Relaxed structures: In2Al3N5

In In2Al3N5, every N atom was replaced by P, As or Sb. Each began in the structure of In2Al3N5, and the atoms and the lattice relaxed within its symmetry.

In2Al3P5 (R-3m), relaxed in PBEsol:
{"group": "R-3m", "cell": {"a": 3.684, "c": 45.16}, "sites": [["Al", "3b", 0, 0, 0.5], ["Al", "6c", 0, 0, 0.3016], ["In", "6c", 0, 0, 0.099], ["P", "3a", 0, 0, 0], ["P", "6c", 0, 0, 0.1968], ["P", "6c", 0, 0, 0.3947]]}

In2Al3As5 (R-3m), relaxed in PBEsol:
{"group": "R-3m", "cell": {"a": 3.825, "c": 47.074}, "sites": [["Al", "3b", 0, 0, 0.5], ["Al", "6c", 0, 0, 0.3014], ["As", "3a", 0, 0, 0], ["As", "6c", 0, 0, 0.1968], ["As", "6c", 0, 0, 0.3947], ["In", "6c", 0, 0, 0.099]]}

In2Al3Sb5 (R-3m), unstable to distortion according to a learned potential, relaxed in PBEsol:
{"group": "R-3m", "cell": {"a": 4.116, "c": 50.829}, "sites": [["Al", "3b", 0, 0, 0.5], ["Al", "6c", 0, 0, 0.3013], ["In", "6c", 0, 0, 0.0989], ["Sb", "3a", 0, 0, 0], ["Sb", "6c", 0, 0, 0.197], ["Sb", "6c", 0, 0, 0.3949]]}
